ErFe4B4 (P42/nmc)

The starting structure is that of DyRh4B4 (P42/nmc), with Dy replaced by Er, and Rh replaced by Fe.

VASP relaxed the atoms and the lattice in PBE, with PBE PAW potentials (B, Fe_pv, Er_3), a 520 eV cutoff, Gaussian smearing of 0.1 eV and 5×5×4 k-points along the computed cell's own vectors. The spins are collinear and spin–orbit coupling is left out, so no moment has an orbital part. An atom's moment is the part within a sphere round it, so the atoms' moments needn't add up to the cell's. In a test, a search of spin orders like the one below ended with antiparallel spins for three in four known antiferromagnets, and with parallel ones for seven in eight ferromagnets.

Computing times, on virtual CPUs of a shared Intel Xeon server
Method | k-points | Work | Runs | Total CPU time
PBE (VASP) | 5×5×4 | 1 cell of 18 atoms, relaxed | 4 | 48 min
A total includes any relaxation, mostly from another method's geometry, and further runs for band edges, spin states, other properties or references, whose cells and meshes can differ.

The 4f electrons of Er are frozen in the core, as in Er³⁺, so no computed moment includes theirs. By Hund's rules the free ion has 9 μB, from spin and orbit together, and a crystal's field can lower that. The PBE formation energy is against the pure elements, each relaxed by the same method, and has no fitted corrections. In a test on known compounds, such values lay typically 0.05 eV per atom from measured enthalpies, and over 0.18 in one case of ten. It doesn't show whether the crystal is stable against other compounds.

The crystal is tetragonal (P42/nmc). Its 18-atom cell in fractional coordinates:
a, b, c = 5.01, 5.01, 6.933 Å; α, β, γ = 90°, 90°, 90°
B 0.8241 0.5 0.1572
B 0.1759 0.5 0.1572
B 0 0.3241 0.6572
B 0 0.6759 0.6572
B 0.6759 0 0.3428
B 0.3241 0 0.3428
B 0.5 0.1759 0.8428
B 0.5 0.8241 0.8428
Fe 0.2568 0.5 0.867
Fe 0.7432 0.5 0.867
Fe 0 0.7568 0.367
Fe 0 0.2432 0.367
Fe 0.2432 0 0.633
Fe 0.7568 0 0.633
Fe 0.5 0.7432 0.133
Fe 0.5 0.2568 0.133
Er 0 0 0
Er 0.5 0.5 0.5

Spin moments in μB, without the 4f electrons of Er, in the same order of atoms:
PBE: −0.02 −0.02 −0.02 −0.02 −0.02 −0.02 −0.02 −0.02 0.29 0.29 0.29 0.29 0.29 0.29 0.29 0.29 −0.04 −0.04

Property | Method and value
Net spin moment of the 18-atom cell, without the 4f electrons of Er | PBE gives 2.05 μB
Formation energy | PBE gives −0.456 eV/atom
Volume | PBE gives 9.67 Å³ per atom

In PBE the state given has parallel spins, and no gap or one of under 0.1 eV. Its spins started with sizes of 3 μB on Fe. The crystal was first relaxed from a start with parallel spins, and two other patterns of signs were then tried at that geometry. The first state is the one given. The nearest other had no atom with a moment of 0.1 μB or more, with a net moment of 0.00 μB for this cell, and lay 7 meV per atom of Fe above it. So small a difference leaves the true order open. The relaxation kept the symmetry of the atoms and their starting spins. Any distortions of under 0.02 Å were then averaged out.